Computed properties of Ti3NbAl12 (Im-3m)

This crystal was modelled from TiAl3 (Pm-3m) by replacing 25% of the Ti by Nb in an ordered pattern.

The geometry is from r2SCAN (VASP, 450 eV cutoff) under symmetry constraints. Single-point runs followed with the hybrid HSE06 (VASP). Values from PBEsol (GPAW) and the machine-learned potential MACE-MPA-0 follow a separate relaxation.

Computing times, on virtual CPUs of a shared Intel Xeon server
Method | k-points | One run
r2SCAN (VASP) | 6×6×6 | not given
r2SCAN (GPAW) | 6×6×6 | 3.5 min on 8 CPUs
PBEsol (GPAW) | 6×6×6 | 3.1 min on 2 CPUs
SCAN (VASP) | 6×6×6 | not given
OFR2 (VASP) | 6×6×6 | not given
HSE06 (VASP) | 6×6×6 | not given
N12-SX (VASP) | 6×6×6 | not given
MACE-MPA-0 | n/a | 1.2 s on 1 CPU
One run is the wall time to compute the 16-atom cell from scratch, at fixed geometry with those k-points, plus any analysis of its bands, orbitals and charges, which differs between methods. HSE06 (VASP) takes its exact exchange from every second k-point along each axis. N12-SX (VASP) takes its exact exchange from every second k-point along each axis.

HSE06 tends to make a metal's bands too wide and its moments too large, so a GGA is often nearer to measurement. The density of states is a broadened average over interpolated bands, and can be 20% or more from the value at the Fermi level itself.

The crystal is cubic (Im-3m). Its primitive cell in fractional coordinates:
a, b, c = 6.856, 6.856, 6.856 Å; α, β, γ = 70.53°, 70.53°, 109.47°
Al 0.2513 0 0.2513
Al 0.2513 0.5026 0.7487
Al 0.7487 0 0.7487
Al 0.7487 0.4974 0.2513
Al 0.2513 0.7487 0
Al 0.2513 0.2513 0.4974
Al 0.7487 0.7487 0.5026
Al 0.7487 0.2513 0
Al 0.5026 0.2513 0.7487
Al 0.4974 0.7487 0.2513
Al 0 0.2513 0.2513
Al 0 0.7487 0.7487
Nb 0 0 0
Ti 0 0.5 0.5
Ti 0.5 0 0.5
Ti 0.5 0.5 0

At 0 K, MACE-MPA-0 finds no imaginary vibration at the zone centre.

Method | Formation energy (eV/atom) | Volume per atom (Å³) | Bulk modulus (GPa) | Density of states within 0.4 eV of E_F (states/eV per atom)
r2SCAN | −0.391 | 15.51 | n/a | 0.54
HSE06 | n/a | n/a | n/a | 0.45
PBEsol | −0.349 | 15.49 | n/a | 0.59
MACE-MPA-0 | −0.364 | 15.59 | 118 | n/a

It has no band gap in r2SCAN. It has none in HSE06 or N12-SX either.